Relaxed structures: CuGeO3

In a sheet of CuGeO3, one Cu atom in 6 was replaced by Li or Cr. All runs used one cell of 30 atoms, in which the atoms and the in-plane lattice relaxed.

Li substituting for Cu in a sheet of CuGeO3, 1 in 6, spin-polarized, relaxed in r2SCAN:
30
Lattice="4.2708 5.6411 0 -6.486 2.8273 0 0 0 19.2801" pbc="T T F"
O -2.391 2.386 6.48
O 2.616 5.213 6.48
O -3.234 5.186 6.557
Ge -1.693 1.065 7.383
Ge -2.518 3.854 7.445
Ge -3.262 6.698 7.445
O -0.083 1.486 7.954
O -0.897 4.299 7.982
O -1.631 7.104 7.982
O -3.506 3.506 8.863
O 2.193 3.69 8.863
O 1.595 6.449 8.886
Cu -5.685 3.027 9.116
Cu 0.058 3.041 9.116
Cu -0.75 5.836 9.148
Cu -2.712 2.326 10.107
Cu 2.307 5.108 10.107
O 0.765 1.708 10.415
O -0.002 4.535 10.422
Li -3.829 5.03 10.364
O -0.735 7.336 10.422
O -1.847 1.025 11.224
O -2.615 3.757 11.289
O -3.394 6.734 11.289
Ge -1.032 4.242 11.844
Ge -1.776 7.087 11.844
Ge -0.225 1.449 11.86
O -6.057 2.942 12.775
O -0.308 2.932 12.775
O -1.155 5.73 12.766

Li substituting for Cu in a sheet of CuGeO3, 1 in 6, spin-polarized, relaxed in PBEsol:
30
Lattice="4.2925 5.645 0 -6.5068 2.82 0 0 0 19.2801" pbc="T T F"
O -2.367 2.392 6.466
O -3.207 5.191 6.532
O 2.662 5.221 6.466
Ge -1.691 1.065 7.398
Ge -2.52 3.854 7.457
Ge -3.263 6.692 7.457
O -0.057 1.492 7.959
O -0.876 4.306 7.99
O -1.608 7.103 7.99
O -3.526 3.514 8.868
O 2.2 3.676 8.868
O 1.6 6.448 8.887
Cu -5.73 3.014 9.128
Cu 0.034 3.033 9.128
Cu -0.766 5.829 9.157
Cu -2.709 2.327 10.104
Cu 2.332 5.111 10.104
Li -3.837 5.026 10.342
O 0.761 1.707 10.396
O -0.006 4.534 10.401
O -0.737 7.33 10.401
O -1.875 1.017 11.241
O -2.643 3.761 11.299
O -3.415 6.713 11.299
Ge -1.05 4.239 11.84
Ge -1.792 7.077 11.84
Ge -0.245 1.443 11.853
O -6.064 2.937 12.777
O -0.294 2.936 12.777
O -1.133 5.733 12.775

Cr substituting for Cu in a sheet of CuGeO3, 1 in 6, spin-polarized, relaxed in r2SCAN:
30
Lattice="4.1556 5.6552 0 -6.3925 2.896 0 0 0 19.2801" pbc="T T F"
O -2.486 2.39 6.506
O -3.259 5.238 6.458
O 2.412 5.204 6.506
Ge -1.791 1.054 7.421
Ge -2.534 3.916 7.366
Ge -3.274 6.746 7.366
O -0.931 4.356 7.918
O -1.662 7.148 7.918
O -0.185 1.474 7.997
O 2.171 3.573 8.859
O -3.496 3.694 8.859
O 1.374 6.45 8.868
Cu -5.659 3.052 9.085
Cu -0.03 3.073 9.085
Cu -0.761 5.892 9.107
Cu -2.731 2.33 10.154
Cr -3.618 5.144 10.196
Cu 2.17 5.137 10.154
O -0.033 4.564 10.425
O -0.777 7.406 10.425
O 0.92 1.763 10.481
O -1.709 1.076 11.248
O -2.618 3.921 11.341
O -3.346 6.701 11.341
Ge -0.148 1.484 11.905
Ge -0.982 4.319 11.893
Ge -1.723 7.155 11.893
O -5.922 3.004 12.807
O -0.283 2.987 12.807
O -1.049 5.816 12.815

Cr substituting for Cu in a sheet of CuGeO3, 1 in 6, spin-polarized, relaxed in PBEsol:
30
Lattice="4.1329 5.6442 0 -6.3674 2.8975 0 0 0 19.2801" pbc="T T F"
O -3.237 5.237 6.442
O -2.476 2.389 6.486
O 2.399 5.196 6.486
Ge -1.784 1.054 7.424
Ge -2.516 3.914 7.37
Ge -3.256 6.744 7.37
O -0.897 4.352 7.921
O -1.631 7.155 7.921
O -0.163 1.478 7.993
O 2.15 3.568 8.865
O -3.491 3.687 8.865
O 1.347 6.437 8.878
Cu -5.664 3.054 9.108
Cu -0.055 3.055 9.108
Cu -0.782 5.88 9.123
Cu -2.702 2.343 10.137
Cu 2.18 5.126 10.137
Cr -3.586 5.146 10.183
O -0.031 4.556 10.417
O -0.775 7.402 10.417
O 0.92 1.762 10.457
O -1.728 1.069 11.244
O -2.638 3.913 11.343
O -3.364 6.686 11.343
Ge -0.153 1.481 11.896
Ge -0.989 4.312 11.893
Ge -1.73 7.145 11.893
O -5.9 3.007 12.823
O -0.284 2.981 12.823
O -1.05 5.809 12.835
